Relaxed structures: Pb4SnTe5

In Pb4SnTe5, every Te atom was replaced by S or Se. Each began in the structure of Pb4SnTe5, and the atoms and the lattice relaxed within its symmetry.

Pb4SnTe5 (C2/m), relaxed in HSE06 (our DFT code):
{"group": "C2/m", "cell": {"a": 15.219, "b": 4.583, "c": 11.237, "beta": 119.53}, "sites": [["Pb", "4i", 0.1015, 0.5, 0.9009], ["Pb", "4i", 0.1989, 0, 0.302], ["Sn", "2c", 0, 0, 0.5], ["Te", "2a", 0, 0, 0], ["Te", "4i", 0.0965, 0.5, 0.402], ["Te", "4i", 0.1982, 0, 0.795]]}

Pb4SnTe5 (C2/m), relaxed in r2SCAN (our DFT code):
{"group": "C2/m", "cell": {"a": 15.249, "b": 4.598, "c": 11.264, "beta": 119.51}, "sites": [["Pb", "4i", 0.1015, 0.5, 0.9009], ["Pb", "4i", 0.1989, 0, 0.302], ["Sn", "2c", 0, 0, 0.5], ["Te", "2a", 0, 0, 0], ["Te", "4i", 0.0965, 0.5, 0.402], ["Te", "4i", 0.1982, 0, 0.7949]]}

Pb4SnTe5 (C2/m), relaxed in LDA (CP2K):
{"group": "C2/m", "cell": {"a": 14.856, "b": 4.478, "c": 10.972, "beta": 119.52}, "sites": [["Pb", "4i", 0.1015, 0.5, 0.9014], ["Pb", "4i", 0.1989, 0, 0.3015], ["Sn", "2c", 0, 0, 0.5], ["Te", "2a", 0, 0, 0], ["Te", "4i", 0.0972, 0.5, 0.4015], ["Te", "4i", 0.1985, 0, 0.796]]}

Pb4SnS5 (C2/m), relaxed in HSE06 (our DFT code):
{"group": "C2/m", "cell": {"a": 13.928, "b": 4.199, "c": 10.287, "beta": 119.49}, "sites": [["Pb", "4i", 0.1003, 0.5, 0.8992], ["Pb", "4i", 0.1998, 0, 0.3016], ["S", "2a", 0, 0, 0], ["S", "4i", 0.0969, 0.5, 0.4021], ["S", "4i", 0.198, 0, 0.7951], ["Sn", "2c", 0, 0, 0.5]]}

Pb4SnS5 (C2/m), relaxed in LDA (CP2K):
{"group": "C2/m", "cell": {"a": 13.57, "b": 4.091, "c": 10.025, "beta": 119.5}, "sites": [["Pb", "4i", 0.1012, 0.5, 0.9009], ["Pb", "4i", 0.1989, 0, 0.3013], ["S", "2a", 0, 0, 0], ["S", "4i", 0.097, 0.5, 0.402], ["S", "4i", 0.1981, 0, 0.7955], ["Sn", "2c", 0, 0, 0.5]]}

Pb4SnSe5 (C2/m), relaxed in PBEsol (our DFT code):
{"group": "C2/m", "cell": {"a": 14.237, "b": 4.291, "c": 10.515, "beta": 119.5}, "sites": [["Pb", "4i", 0.1017, 0.5, 0.9012], ["Pb", "4i", 0.1986, 0, 0.302], ["Se", "2a", 0, 0, 0], ["Se", "4i", 0.0964, 0.5, 0.4023], ["Se", "4i", 0.198, 0, 0.7945], ["Sn", "2c", 0, 0, 0.5]]}

Pb4SnSe5 (C2/m), relaxed in r2SCAN (our DFT code):
{"group": "C2/m", "cell": {"a": 14.42, "b": 4.345, "c": 10.652, "beta": 119.51}, "sites": [["Pb", "4i", 0.1011, 0.5, 0.9004], ["Pb", "4i", 0.1991, 0, 0.3018], ["Se", "2a", 0, 0, 0], ["Se", "4i", 0.0967, 0.5, 0.4022], ["Se", "4i", 0.1981, 0, 0.7951], ["Sn", "2c", 0, 0, 0.5]]}

Pb4SnSe5 (C2/m), relaxed in LDA (CP2K):
{"group": "C2/m", "cell": {"a": 14.031, "b": 4.228, "c": 10.362, "beta": 119.5}, "sites": [["Pb", "4i", 0.1015, 0.5, 0.9014], ["Pb", "4i", 0.1988, 0, 0.3014], ["Se", "2a", 0, 0, 0], ["Se", "4i", 0.0972, 0.5, 0.4018], ["Se", "4i", 0.1983, 0, 0.7957], ["Sn", "2c", 0, 0, 0.5]]}
